Relaxed structures: UPt4B

Biaxial strain was applied to UPt4B in the (11-20) plane. Positive strain is tensile. Indices refer to the conventional cell of the ordered crystal (P6/mmm). The atoms and the rest of the lattice relaxed, so that the only stress is the imposed one.

UPt4B (P6/mmm), spin-polarized, relaxed in HSE06 (our DFT code) (doubtful: the cells may be in different spin or electronic states, so their differences needn't come from the stated change):
{"group": "P6/mmm", "cell": {"a": 5.387, "c": 7.68}, "sites": [["B", "2d", "1/3", "2/3", 0.5], ["Pt", "2c", "1/3", "2/3", 0], ["Pt", "6i", 0, 0.5, 0.3], ["U", "1a", 0, 0, 0], ["U", "1b", 0, 0, 0.5]]}

UPt4B (P6/mmm), +0.5% biaxial strain in the (11-20) plane, spin-polarized, relaxed in PBEsol (our DFT code):
{"group": "Cmmm", "cell": {"a": 5.325, "b": 9.315, "c": 7.695}, "sites": [["B", "4j", 0, 0.3342, 0.5], ["Pt", "4i", 0, 0.3337, 0], ["Pt", "4l", 0, 0.5, 0.2967], ["Pt", "8m", 0.25, 0.25, 0.2976], ["U", "2a", 0, 0, 0], ["U", "2d", 0, 0, 0.5]]}

UPt4B (P6/mmm), +0.5% biaxial strain in the (11-20) plane, spin-polarized, relaxed in r2SCAN (VASP) (doubtful):
{"group": "Cmmm", "cell": {"a": 5.407, "b": 9.43, "c": 7.74}, "sites": [["B", "4j", 0, 0.333, 0.5], ["Pt", "4i", 0, 0.3348, 0], ["Pt", "4l", 0, 0.5, 0.3005], ["Pt", "8m", 0.25, 0.25, 0.2992], ["U", "2a", 0, 0, 0], ["U", "2d", 0, 0, 0.5]]}

UPt4B (P6/mmm), +0.5% biaxial strain in the (11-20) plane, spin-polarized, relaxed in HSE06 (our DFT code) (doubtful: the cells may be in different spin or electronic states, so their differences needn't come from the stated change):
{"group": "Cmmm", "cell": {"a": 5.365, "b": 9.377, "c": 7.718}, "sites": [["B", "4j", 0, 0.3331, 0.5], ["Pt", "4i", 0, 0.3349, 0], ["Pt", "4l", 0, 0.5, 0.3012], ["Pt", "8m", 0.25, 0.25, 0.3002], ["U", "2a", 0, 0, 0], ["U", "2d", 0, 0, 0.5]]}

UPt4B (P6/mmm), +1% biaxial strain in the (11-20) plane, spin-polarized, relaxed in PBEsol (our DFT code):
{"group": "Cmmm", "cell": {"a": 5.302, "b": 9.361, "c": 7.733}, "sites": [["B", "4j", 0, 0.3349, 0.5], ["Pt", "4i", 0, 0.334, 0], ["Pt", "4l", 0, 0.5, 0.2962], ["Pt", "8m", 0.25, 0.25, 0.298], ["U", "2a", 0, 0, 0], ["U", "2d", 0, 0, 0.5]]}

UPt4B (P6/mmm), +1% biaxial strain in the (11-20) plane, spin-polarized, relaxed in r2SCAN (VASP) (doubtful):
{"group": "Cmmm", "cell": {"a": 5.385, "b": 9.477, "c": 7.779}, "sites": [["B", "4j", 0, 0.3333, 0.5], ["Pt", "4i", 0, 0.3351, 0], ["Pt", "4l", 0, 0.5, 0.3004], ["Pt", "8m", 0.25, 0.25, 0.2995], ["U", "2a", 0, 0, 0], ["U", "2d", 0, 0, 0.5]]}

UPt4B (P6/mmm), +1% biaxial strain in the (11-20) plane, spin-polarized, relaxed in HSE06 (our DFT code) (doubtful: the cells may be in different spin or electronic states, so their differences needn't come from the stated change):
{"group": "Cmmm", "cell": {"a": 5.343, "b": 9.424, "c": 7.756}, "sites": [["B", "4j", 0, 0.3337, 0.5], ["Pt", "4i", 0, 0.3351, 0], ["Pt", "4l", 0, 0.5, 0.3009], ["Pt", "8m", 0.25, 0.25, 0.3006], ["U", "2a", 0, 0, 0], ["U", "2d", 0, 0, 0.5]]}

UPt4B (P6/mmm), +1.5% biaxial strain in the (11-20) plane, other dimensions held, spin-polarized, relaxed in PBEsol (our DFT code):
{"group": "Cmmm", "cell": {"a": 5.351, "b": 9.407, "c": 7.772}, "sites": [["B", "4j", 0, 0.3343, 0.5], ["Pt", "4i", 0, 0.3342, 0], ["Pt", "4l", 0, 0.5, 0.2977], ["Pt", "8m", 0.25, 0.25, 0.2987], ["U", "2a", 0, 0, 0], ["U", "2d", 0, 0, 0.5]]}

UPt4B (P6/mmm), +1.5% biaxial strain in the (11-20) plane, other dimensions held, spin-polarized, relaxed in r2SCAN (VASP) (doubtful):
{"group": "Cmmm", "cell": {"a": 5.417, "b": 9.524, "c": 7.817}, "sites": [["B", "4j", 0, 0.3332, 0.5], ["Pt", "4i", 0, 0.3352, 0], ["Pt", "4l", 0, 0.5, 0.3012], ["Pt", "8m", 0.25, 0.25, 0.3002], ["U", "2a", 0, 0, 0], ["U", "2d", 0, 0, 0.5]]}

UPt4B (P6/mmm), +1.5% biaxial strain in the (11-20) plane, other dimensions held, spin-polarized, relaxed in HSE06 (our DFT code) (doubtful: the cells may be in different spin or electronic states, so their differences needn't come from the stated change):
{"group": "Cmmm", "cell": {"a": 5.387, "b": 9.471, "c": 7.795}, "sites": [["B", "4j", 0, 0.3335, 0.5], ["Pt", "4i", 0, 0.3352, 0], ["Pt", "4l", 0, 0.5, 0.302], ["Pt", "8m", 0.25, 0.25, 0.3016], ["U", "2a", 0, 0, 0], ["U", "2d", 0, 0, 0.5]]}
